Cs2PdAgF6 (Fm-3m)

Cs2PdAgF6 was modelled from K2PdAgF6 (Fm-3m) by replacing K by Cs.

The geometry is from PBEsol (420 eV cutoff) under symmetry constraints. Values from the machine-learned potential PET-MAD-S 1.6 follow a separate relaxation.

Computing times, on virtual CPUs of a shared Intel Xeon (Granite Rapids) server
Method | k-points | One run
PBEsol | 6×6×6 | 24 s on 1 CPU
r2SCAN+SOC | 6×6×6 | 9.8 min on 2 CPUs
PET-MAD-S 1.6 | n/a | under 1 s on 1 CPU
One run is the wall time to compute the 10-atom cell from scratch, at fixed geometry with those k-points, plus any analysis of its bands, orbitals and charges, which differs between methods.

A machine-learned potential finds that this structure, once disturbed, distorts and gains at least 6 meV per atom. The density of states is a broadened average over interpolated bands, and can be 20% or more from the value at the Fermi level itself.

The crystal is cubic (Fm-3m). Its primitive cell in extended XYZ format, in Å:
10
Lattice="0 4.3873 4.3873 4.3873 0 4.3873 4.3873 4.3873 0" pbc="T T T"
F 2.066 4.387 4.387
F 4.387 4.387 2.066
F 6.708 4.387 4.387
F 4.387 2.066 4.387
F 4.387 6.708 4.387
F 4.387 4.387 6.708
Cs 6.581 6.581 6.581
Cs 2.194 2.194 2.194
Pd 0 0 0
Ag 4.387 4.387 4.387

At 0 K, PBEsol finds it unstable, with imaginary vibration at the zone centre (down to 164i cm⁻¹).

Property | PBEsol | PET-MAD-S 1.6
Formation energy (eV/atom) | −1.898 | −2.157
Volume per atom (Å³) | 16.89 | 17.17
Density of states at E_F (states/eV per atom) | 0.39 | n/a
Highest phonon at Γ (cm⁻¹) | 421 | 423

It has no band gap in PBEsol, and the states at the Fermi level are mainly Pd d and F p.